Computed properties of CsLi2Sb (Amm2)

The starting structure is a calculated one from the Alexandria database (agm003638211).

We optimised the atoms and lattice with plane-wave PBEsol in VASP, keeping the symmetry. For comparison we relaxed it with the hybrid HSE06 (VASP) and the machine-learned potential SevenNet-0.

Computing times, on virtual CPUs of a shared Intel Xeon server
Method | k-points | One run
PBEsol (VASP) | 7×7×4 | 37 s on 1 CPU
LMBJ (VASP) | 7×7×4 | 1.8 min on 1 CPU
r2SCAN (VASP) | 7×7×4 | 2.3 min on 1 CPU
HSE06 (VASP) | 4×4×3 | 2.9 min on 2 CPUs
CAM-B3LYP (VASP) | 4×4×3 | 2.9 min on 6 CPUs
SevenNet-0 | n/a | under 1 s on 1 CPU
One run is the wall time to compute the 4-atom cell from scratch, at fixed geometry with those k-points, plus any analysis of its bands, orbitals and charges, which differs between methods. Semilocal runs correct the energies, forces and stresses of HSE06 (VASP) and CAM-B3LYP (VASP) for a coarse k-mesh, and a single run's time leaves them out.

The relaxed crystal lies within 0.1 Å of the higher symmetry P-6m2. In a test of crystals so near a higher symmetry, about one in twenty had stopped over 1 meV per atom short of its minimum. Spin-orbit coupling is left out of the properties listed below, though the crystal holds Sb. The HSE06 k-mesh is coarse, which can put its gap about 0.05 eV off.

{"space_group": "Amm2 (No. 38)", "abc_angstrom": [6.469, 4.771, 8.26], "angles": [90, 90, 90], "sites": [["Li", "2a", 0, 0, 0.008], ["Li", "2a", 0, 0, 0.3411], ["Sb", "2a", 0, 0, 0.6744], ["Cs", "2b", 0.5, 0, 0.0043]]}

Property | Method and value
Band gap (eV) | PBEsol gives 0.74, HSE06 gives 1.25
Formation energy (eV/atom) | PBEsol gives −0.557, HSE06 gives −0.638, SevenNet-0 gives −0.520
Volume per atom (Å³) | PBEsol gives 31.86, HSE06 gives 32.82, SevenNet-0 gives 31.92
Bulk modulus (GPa) | PBEsol gives 17, SevenNet-0 gives 17
Harmonic-mean electron mass (m_e) | PBEsol gives 0.231, HSE06 gives 0.261
Shear modulus (GPa) | PBEsol gives 9, SevenNet-0 gives 8

In PBEsol the gap is direct; the valence edge is mainly Sb p; the conduction edge is mainly Cs s and Sb s. CAM-B3LYP typically makes a semiconductor's gap 2.5 eV too wide. The hybrid CAM-B3LYP in the program VASP disagrees on the band gap, giving 3.46 eV. LMBJ in the program VASP disagrees on the band gap, giving 1.85 eV.

At 0 K, PBEsol finds a vibration that is very soft or unstable, though PBEsol in the program GPAW finds no imaginary vibration at the zone centre.